Relaxed structures: WC

Films of WC with (10-10) faces were cut to different thicknesses. Each has the bulk's composition, and bare surfaces. The in-plane lattice was held at the bulk's, and all atoms relaxed.

The (10-10) surface of WC (P63/mmc), 5.1 Å film, relaxed in PBE (VASP):
8
Lattice="2.9196 0 0 0 5.7585 0 0 0 17.2143" pbc="T T F"
C 0 4.319 6.704
W 1.46 2.96 7.4
W 1.46 5.678 7.4
C 0 1.44 8.145
C 1.46 4.319 9.069
W 0 0.08 9.814
W 0 2.799 9.814
C 1.46 1.44 10.51

The (10-10) surface of WC (P63/mmc), 7.6 Å film, relaxed in PBE (VASP):
12
Lattice="2.9196 0 0 0 5.7585 0 0 0 19.7429" pbc="T T F"
C 0 4.319 6.727
W 1.46 2.945 7.388
W 1.46 5.693 7.388
C 0 1.44 8.146
C 1.46 4.319 9.013
W 0 0 9.871
W 0 2.879 9.871
C 1.46 1.44 10.73
C 0 4.319 11.597
W 1.46 0.066 12.355
W 1.46 2.814 12.355
C 0 1.44 13.016

The (10-10) surface of WC (P63/mmc), 10.1 Å film, relaxed in PBE (VASP):
16
Lattice="2.9196 0 0 0 5.7585 0 0 0 22.2715" pbc="T T F"
C 0 4.319 6.73
W 1.46 2.944 7.392
W 1.46 5.694 7.392
C 0 1.44 8.123
C 1.46 4.319 9.023
W 0 0.018 9.869
W 0 2.861 9.869
C 1.46 1.44 10.74
C 0 4.319 11.532
W 1.46 2.898 12.403
W 1.46 5.74 12.403
C 0 1.44 13.249
C 1.46 4.319 14.149
W 0 0.064 14.88
W 0 2.815 14.88
C 1.46 1.44 15.541

The (10-10) surface of WC (P63/mmc), 12.6 Å film, relaxed in PBE (VASP):
20
Lattice="2.9196 0 0 0 5.7585 0 0 0 24.8001" pbc="T T F"
C 0 4.319 6.738
W 1.46 2.943 7.395
W 1.46 5.694 7.395
C 0 1.44 8.128
C 1.46 4.319 9.022
W 0 0.017 9.873
W 0 2.862 9.873
C 1.46 1.44 10.721
C 0 4.319 11.539
W 1.46 0 12.4
W 1.46 2.879 12.4
C 0 1.44 13.261
C 1.46 4.319 14.079
W 0 2.897 14.927
W 0 5.741 14.927
C 1.46 1.44 15.779
C 0 4.319 16.672
W 1.46 0.064 17.405
W 1.46 2.815 17.405
C 0 1.44 18.063
